Monoclinic K2Co2Nb4O13 from first principles

The starting structure is that of K2Fe2Nb4O13 (C2/m), with Fe replaced by Co.

VASP relaxed the atoms and the lattice in PBE+U, with PBE PAW potentials (O, K_sv, Co, Nb_pv), a 520 eV cutoff, Gaussian smearing of 0.05 eV, U = 3.32 eV on Co d and 6×6×3 k-points along the computed cell's own vectors. r2SCAN was run once at that geometry, with no U, from the same starting spins. The spins are collinear and spin–orbit coupling is left out, so no moment has an orbital part. An atom's moment is the part within a sphere round it, so the atoms' moments needn't add up to the cell's. In a test, such moments on V to Ni lay typically 0.2 to 0.4 μB from measured ordered moments. In a test, a search of spin orders like the one below ended with antiparallel spins for three in four known antiferromagnets, and with parallel ones for seven in eight ferromagnets.

Computing times, on virtual CPUs of a shared Intel Xeon server
Method | k-points | Work | Runs | Total CPU time
PBE+U (VASP) | 6×6×3 | 1 cell of 21 atoms, relaxed | 4 | 4.1 h
r2SCAN (VASP) | 6×6×3 | 1 cell of 21 atoms, fixed geometry | 1 | 1.8 h
A total includes any relaxation, mostly from another method's geometry, and further runs for band edges, spin states, other properties or references, whose cells and meshes can differ.

The PBE+U formation energy is against the pure elements, each relaxed by the same method but with no U on Co. It includes the fitted corrections of Wang et al. (2021) that the Materials Project uses: −0.687 eV for each O and −1.638 eV for each Co. In a test on known compounds, such values lay typically 0.05 eV per atom from measured enthalpies, and over 0.18 in one case of ten. It doesn't show whether the crystal is stable against other compounds.

The crystal is monoclinic, C2/m (No. 12), with a = 16.288 Å, b = 3.916 Å, c = 9.641 Å, β = 99.2°. These and the sites are of the conventional cell, and the computed one has 21 atoms.

Element | Site | Position | Spin moment in PBE+U (μB) | Spin moment in r2SCAN (μB)
O | 4i | 0.3752, 0, 0.3885 | 0.02 | 0.03
O | 2c | 0, 0, 1/2 | 0.00 | 0.00
O | 4i | 0.2993, 0, 0.0649 | 0.02 | 0.03
O | 4i | 0.1654, 0, 0.4174 | 0.03 | 0.04
O | 4i | 0.0671, 0, 0.8033 | 0.01 | 0.01
O | 4i | 0.2249, 0, 0.7398 | 0.06 | 0.09
O | 4i | 0.1301, 0, 0.1076 | 0.03 | 0.04
K | 4i | 0.5509, 0, 0.2501 | 0.00 | 0.00
Co | 4i | 0.2329, 0, 0.2626 | 2.72 | 2.68
Nb | 4i | 0.8370, 0, 0.0684 | 0.02 | 0.01
Nb | 4i | 0.1200, 0, 0.5792 | 0.02 | 0.02

Property | Method and value
Net spin moment of the 21-atom cell | PBE+U gives 6.00 μB, r2SCAN gives 6.00 μB
Formation energy | PBE+U gives −2.644 eV/atom
Volume | PBE+U gives 14.45 Å³ per atom

In PBE+U the state given has parallel spins, and a gap at the computed k-points. Its spins started with sizes of 4 μB on Co and 0.6 μB on Nb. The crystal was first relaxed from a start with parallel spins, and one other pattern of signs was then tried at that geometry. The first state is the one given. The other had antiparallel spins that cancel, and lay within 1 meV per atom of Co of it, above or below. So small a difference leaves the true order open. The relaxation kept the symmetry of the atoms and their starting spins. Any distortions of under 0.02 Å were then averaged out.